Computed properties of HfNbCo2Si2 (Pmc21)

HfNbCo2Si2 was modelled from HfWCo2Si2 (Pmc21; itself made from VCoSi by substitution) by replacing W by Nb.

Method
The geometry is from PBE (VASP, 500 eV cutoff) under symmetry constraints. Values from the machine-learned potential SevenNet-0 follow a separate relaxation.

Computing times, on virtual CPUs of a shared server
Method | k-points | One run
PBE (VASP) | 8×4×5 | 2.7 min on 4 CPUs
TPSS (VASP) | 8×4×5 | 8 min on 6 CPUs
SevenNet-0 | n/a | under 1 s on 1 CPU
One run is the wall time to compute the 12-atom cell from scratch, at fixed geometry with those k-points, plus any analysis of its bands, orbitals and charges, which differs between methods.

The density of states is a broadened average over interpolated bands, and can be 20% or more from the value at the Fermi level itself. The properties listed below are for a state with no moment on Co.

Properties
Property | PBE | SevenNet-0
Formation energy (eV/atom) | −0.800 | −0.806
Volume per atom (Å³) | 13.91 | 13.98
Bulk modulus (GPa) | n/a | 202
Density of states within 0.4 eV of E_F (states/eV per atom) | 0.63 | n/a

It has no band gap in PBE, and the states at the Fermi level are mainly Co d and Nb d.

Stability
At 0 K, SevenNet-0 finds no imaginary vibration in a supercell of 48 atoms.

Structure
The crystal is orthorhombic (Pmc21). Its primitive cell in POSCAR format:
HfNbCo2Si2
1.0
3.7334 0 0
0 7.0938 0
0 0 6.3034
Si Co Hf Nb
4 4 2 2
Direct
0.5 0.355 0.223
0.5 0.645 0.723
0 0.1299 0.778
0 0.8701 0.278
0.5 0.6863 0.3547
0.5 0.3137 0.8547
0 0.1858 0.1415
0 0.8142 0.6415
0 0.4341 0.5179
0 0.5659 0.0179
0.5 0.9368 0.9849
0.5 0.0632 0.4849